Crystal record: BaSr3S4 (Pm-3m)

This crystal was derived from CaS (Fm-3m) by replacing Ca by Sr, then replacing 25% of the Sr by Ba in an ordered pattern.

Structure relaxed by PBE in the program GPAW. Also run on that structure: the hybrid HSE06 (VASP). Relaxed separately: the machine-learned potential PET-MAD-S 1.6 and r2SCAN (GPAW).

Computing times, on virtual CPUs of a shared server
Method | k-points | One run
PBE (GPAW) | 4×4×4 | 68 s on 2 CPUs
r2SCAN (GPAW) | 4×4×4 | 3.5 min on 2 CPUs
HSE06 (VASP) | 2×2×2 | not given
PET-MAD-S 1.6 | n/a | under 1 s on 1 CPU
One run is the wall time to compute the 8-atom cell from scratch, at fixed geometry with those k-points, plus any analysis of its bands, orbitals and charges, which differs between methods.

The crystal is cubic (Pm-3m). Its primitive cell in extended XYZ format, in Å:
8
Lattice="6.1719 0 0 0 -6.1719 0 0 0 -6.1719" pbc="T T T"
S 3.086 -3.086 -3.086
S 3.086 0 0
S 0 -3.086 0
S 0 0 -3.086
Ba 0 0 0
Sr 0 -3.086 -3.086
Sr 3.086 0 -3.086
Sr 3.086 -3.086 0

Ba has 6 S at 3.09 Å; Sr has 6 S at 3.09 Å.

Band gap (eV): PBE gives 2.36, HSE06 gives 3.29, r2SCAN gives 2.73
Volume per atom (Å³): PBE gives 29.39, PET-MAD-S 1.6 gives 29.14, r2SCAN gives 29.21
Bulk modulus (GPa): PBE gives 47, PET-MAD-S 1.6 gives 51
Harmonic-mean electron mass (m_e): PBE gives 0.432
Harmonic-mean hole mass (m_e): PBE gives 0.55
Shear modulus (GPa): PBE gives 30, PET-MAD-S 1.6 gives 33
Debye temperature from elasticity (K): PBE gives 302, PET-MAD-S 1.6 gives 317

In PBE the gap is direct in this ordered cell; the valence edge is mainly S p; the conduction edge is mainly Sr d and Ba d.

At 0 K, PBE finds no imaginary vibration at the zone centre. Its PBE energy of mixing from SrS and BaS in the Fm-3m structure is +27 meV/atom.